Relaxed structures: In5N3As2

Films of In5N3As2 with (11-20) faces were cut to different thicknesses. Each has the bulk's composition, and bare surfaces. Indices refer to the conventional cell of the ordered crystal (R-3m). The in-plane lattice was held at the bulk's, and all atoms relaxed.

In5N3As2 (R-3m), relaxed in PBEsol:
{"group": "R-3m", "cell": {"a": 3.451, "c": 47.51}, "sites": [["As", "6c", 0, 0, 0.2925], ["In", "3a", 0, 0, 0], ["In", "6c", 0, 0, 0.1941], ["In", "6c", 0, 0, 0.4173], ["N", "3b", 0, 0, 0.5], ["N", "6c", 0, 0, 0.1105]]}

The (11-20) surface of In5N3As2 (R-3m), 3.5 Å film, relaxed in r2SCAN:
20
Lattice="15.5859 -0.0611 0 -0.7665 6.0298 0 0 0 14.7314" pbc="T T F"
As 1.458 1.579 5.756
As 13.361 4.39 5.756
N 10.72 0.61 6.928
N 7.41 2.984 6.949
N 4.1 5.359 6.928
In 6.143 1.159 6.967
In 11.966 2.414 6.982
In 2.853 3.555 6.982
In 8.676 4.809 6.967
In -0.383 3.015 7.094
In 0 0 7.638
In 3.236 0.54 7.749
In 11.583 5.428 7.749
N 7.793 -0.031 7.783
In 9.059 1.794 7.765
N 4.483 2.344 7.804
N 10.336 3.625 7.804
In 5.76 4.174 7.765
As 13.744 1.375 8.975
As 1.075 4.594 8.975

The (11-20) surface of In5N3As2 (R-3m), 3.5 Å film, relaxed in PBEsol:
20
Lattice="15.9625 0.0206 0 -0.7538 5.93 0 0 0 14.7314" pbc="T T F"
As 1.535 1.583 5.794
As 13.673 4.367 5.794
N 10.952 0.608 6.934
N 7.604 2.975 6.949
N 4.256 5.343 6.934
In 6.312 1.194 6.961
In 12.232 2.39 6.98
In 2.977 3.561 6.98
In 8.896 4.757 6.961
In -0.377 2.965 7.079
In 0 0 7.652
N 7.981 0.01 7.782
In 3.353 0.596 7.752
In 9.273 1.792 7.77
N 4.633 2.378 7.797
N 10.575 3.573 7.797
In 5.935 4.159 7.77
In 11.855 5.355 7.752
As 14.05 1.402 8.938
As 1.158 4.548 8.938

The (11-20) surface of In5N3As2 (R-3m), 5.2 Å film, relaxed in r2SCAN:
30
Lattice="15.5859 -0.0611 0 -0.7665 6.0298 0 0 0 16.4629" pbc="T T F"
In 11.064 1.144 5.998
In 3.756 4.825 5.998
As 2.164 0.197 6.447
In -0.383 3.015 6.364
As 12.656 5.772 6.447
N 7.793 -0.031 6.693
In 6.281 1.548 6.656
N 10.088 2.857 6.742
N 4.732 3.112 6.742
In 8.538 4.421 6.656
In 0 0 8.231
N 5.22 0.321 8.231
In 8.974 1.37 8.231
As 13.211 1.502 8.231
In 3.584 1.836 8.231
N 7.41 2.984 8.231
In 11.235 4.133 8.231
As 1.608 4.467 8.231
In 5.846 4.599 8.231
N 9.599 5.648 8.231
N 10.088 2.857 9.72
N 4.732 3.112 9.72
N 7.793 -0.031 9.77
In 6.281 1.548 9.806
In 8.538 4.421 9.806
As 2.164 0.197 10.015
As 12.656 5.772 10.015
In -0.383 3.015 10.098
In 11.064 1.144 10.465
In 3.756 4.825 10.465

The (11-20) surface of In5N3As2 (R-3m), 5.2 Å film, relaxed in PBEsol:
30
Lattice="15.9625 0.0206 0 -0.7538 5.93 0 0 0 16.4629" pbc="T T F"
In 11.351 1.081 6.181
In 3.857 4.87 6.181
As 2.208 0.241 6.446
In -0.377 2.965 6.396
As 13.001 5.71 6.446
In 6.433 1.565 6.65
In 8.776 4.386 6.65
N 7.981 0.01 6.733
N 10.326 2.84 6.772
N 4.883 3.111 6.772
In 0 0 8.231
N 5.303 0.292 8.231
In 9.139 1.397 8.231
As 13.562 1.542 8.231
In 3.683 1.863 8.231
N 7.604 2.975 8.231
In 11.525 4.087 8.231
As 1.647 4.409 8.231
In 6.07 4.554 8.231
N 9.905 5.659 8.231
N 7.981 0.01 9.73
N 10.326 2.84 9.691
N 4.883 3.111 9.691
In 6.433 1.565 9.813
In 8.776 4.386 9.813
As 2.208 0.241 10.017
As 13.001 5.71 10.017
In -0.377 2.965 10.067
In 11.351 1.081 10.282
In 3.857 4.87 10.282

The (11-20) surface of In5N3As2 (R-3m), 6.9 Å film, relaxed in r2SCAN:
40
Lattice="15.5859 -0.0611 0 -0.7665 6.0298 0 0 0 18.1943" pbc="T T F"
As 2.012 0.58 5.727
As 12.808 5.389 5.727
In -0.383 3.015 5.946
In 11.672 0.986 6.647
In 3.147 4.982 6.647
In 6.288 1.669 6.757
In 8.532 4.299 6.757
N 7.793 -0.031 6.878
N 10.236 2.578 6.866
N 4.584 3.391 6.866
In 0 0 7.53
In 3.291 1.895 7.736
In 11.529 4.074 7.736
N 4.998 0.456 8.024
N 9.822 5.513 8.024
In 9.054 1.263 8.212
N 7.41 2.984 8.184
In 5.765 4.706 8.212
As 13.682 1.893 8.495
As 1.137 4.076 8.495
As 1.52 1.061 9.7
As 13.299 4.908 9.7
N 7.793 -0.031 10.01
In 6.149 1.691 9.983
In 8.671 4.278 9.983
N 10.205 2.498 10.17
N 4.614 3.47 10.17
In 11.912 1.059 10.458
In 2.907 4.91 10.458
In -0.383 3.015 10.665
N 4.967 0.376 11.329
N 7.41 2.984 11.316
N 9.853 5.593 11.329
In 8.915 1.285 11.437
In 5.904 4.684 11.437
In 3.531 1.967 11.547
In 11.289 4.001 11.547
In 0 0 12.248
As 13.191 2.374 12.467
As 1.628 3.595 12.467

The (11-20) surface of In5N3As2 (R-3m), 6.9 Å film, relaxed in PBEsol:
40
Lattice="15.9625 0.0206 0 -0.7538 5.93 0 0 0 18.1943" pbc="T T F"
As 2.079 0.555 5.85
As 13.13 5.396 5.85
In -0.377 2.965 6.077
In 11.928 1.094 6.667
In 3.281 4.856 6.667
In 6.437 1.651 6.771
In 8.772 4.299 6.771
N 7.981 0.01 6.876
N 10.459 2.652 6.881
N 4.749 3.298 6.881
In 0 0 7.567
In 3.451 1.843 7.823
In 11.758 4.108 7.823
N 5.158 0.398 8.034
N 10.051 5.552 8.034
In 9.244 1.315 8.186
N 7.604 2.975 8.163
In 5.965 4.635 8.186
As 14.027 1.944 8.515
As 1.181 4.006 8.515
As 1.558 1.041 9.68
As 13.65 4.909 9.68
N 7.981 0.01 10.032
In 6.342 1.67 10.008
In 8.867 4.28 10.008
N 10.428 2.587 10.16
N 4.781 3.363 10.16
In 12.135 1.143 10.371
In 3.074 4.808 10.371
In -0.377 2.965 10.627
N 5.126 0.333 11.313
N 7.604 2.975 11.319
N 10.083 5.617 11.313
In 9.149 1.334 11.424
In 6.06 4.616 11.424
In 3.658 1.891 11.527
In 11.551 4.059 11.527
In 0 0 12.117
As 13.506 2.431 12.344
As 1.702 3.52 12.344
